Relaxed structures: HfN

Biaxial strain was applied to HfN in the (0001) plane. Positive strain is tensile. The atoms and the rest of the lattice relaxed, so that the only stress is the imposed one.

HfN (P63/mmc), -3% biaxial strain in the (0001) plane, relaxed in PBEsol (GPAW):
{"group": "P6_3/mmc", "cell": {"a": 3.036, "c": 5.493}, "sites": [["Hf", "2c", "1/3", "2/3", 0.25], ["N", "2a", 0, 0, 0]]}

HfN (P63/mmc), -1.5% biaxial strain in the (0001) plane, relaxed in PBEsol (GPAW):
{"group": "P6_3/mmc", "cell": {"a": 3.083, "c": 5.444}, "sites": [["Hf", "2c", "1/3", "2/3", 0.25], ["N", "2a", 0, 0, 0]]}

HfN (P63/mmc), +1.5% biaxial strain in the (0001) plane, relaxed in PBEsol (GPAW):
{"group": "P6_3/mmc", "cell": {"a": 3.177, "c": 5.367}, "sites": [["Hf", "2c", "1/3", "2/3", 0.25], ["N", "2a", 0, 0, 0]]}

HfN (P63/mmc), +3% biaxial strain in the (0001) plane, relaxed in PBEsol (GPAW):
{"group": "P6_3/mmc", "cell": {"a": 3.224, "c": 5.334}, "sites": [["Hf", "2c", "1/3", "2/3", 0.25], ["N", "2a", 0, 0, 0]]}

HfN (P63/mmc), +3% biaxial strain in the (0001) plane, other dimensions held, relaxed in PBEsol (GPAW):
{"group": "P6_3/mmc", "cell": {"a": 3.224, "c": 5.403}, "sites": [["Hf", "2c", "1/3", "2/3", 0.25], ["N", "2a", 0, 0, 0]]}
